Relaxed structures: V2TaMoP4

Biaxial strain was applied to V2TaMoP4 in the (0001) plane. Positive strain is tensile. The atoms and the rest of the lattice relaxed, so that the only stress is the imposed one.

V2TaMoP4 (P-6m2), -1% biaxial strain in the (0001) plane, relaxed in PBE (VASP):
{"group": "P-6m2", "cell": {"a": 3.184, "c": 25.791}, "sites": [["Mo", "2g", 0, 0, 0.3771], ["P", "2h", "1/3", "2/3", 0.0594], ["P", "2h", "1/3", "2/3", 0.1948], ["P", "2h", "1/3", "2/3", 0.3139], ["P", "2h", "1/3", "2/3", 0.4403], ["Ta", "2g", 0, 0, 0.127], ["V", "1a", 0, 0, 0], ["V", "1b", 0, 0, 0.5], ["V", "2g", 0, 0, 0.2542]]}

V2TaMoP4 (P-6m2), -2% biaxial strain in the (0001) plane, relaxed in PBE (VASP):
{"group": "P-6m2", "cell": {"a": 3.152, "c": 25.982}, "sites": [["Mo", "2g", 0, 0, 0.3771], ["P", "2h", "1/3", "2/3", 0.0594], ["P", "2h", "1/3", "2/3", 0.1949], ["P", "2h", "1/3", "2/3", 0.3138], ["P", "2h", "1/3", "2/3", 0.4404], ["Ta", "2g", 0, 0, 0.127], ["V", "1a", 0, 0, 0], ["V", "1b", 0, 0, 0.5], ["V", "2g", 0, 0, 0.2542]]}

V2TaMoP4 (P-6m2), -3% biaxial strain in the (0001) plane, relaxed in PBE (VASP):
{"group": "P-6m2", "cell": {"a": 3.12, "c": 26.181}, "sites": [["Mo", "2g", 0, 0, 0.3772], ["P", "2h", "1/3", "2/3", 0.0593], ["P", "2h", "1/3", "2/3", 0.195], ["P", "2h", "1/3", "2/3", 0.3138], ["P", "2h", "1/3", "2/3", 0.4404], ["Ta", "2g", 0, 0, 0.127], ["V", "1a", 0, 0, 0], ["V", "1b", 0, 0, 0.5], ["V", "2g", 0, 0, 0.2542]]}

V2TaMoP4 (P-6m2), -3% biaxial strain in the (0001) plane, other dimensions held, relaxed in PBE (VASP):
{"group": "P-6m2", "cell": {"a": 3.12, "c": 25.598}, "sites": [["Mo", "2g", 0, 0, 0.3772], ["P", "2h", "1/3", "2/3", 0.0592], ["P", "2h", "1/3", "2/3", 0.1951], ["P", "2h", "1/3", "2/3", 0.3136], ["P", "2h", "1/3", "2/3", 0.4406], ["Ta", "2g", 0, 0, 0.127], ["V", "1a", 0, 0, 0], ["V", "1b", 0, 0, 0.5], ["V", "2g", 0, 0, 0.2542]]}
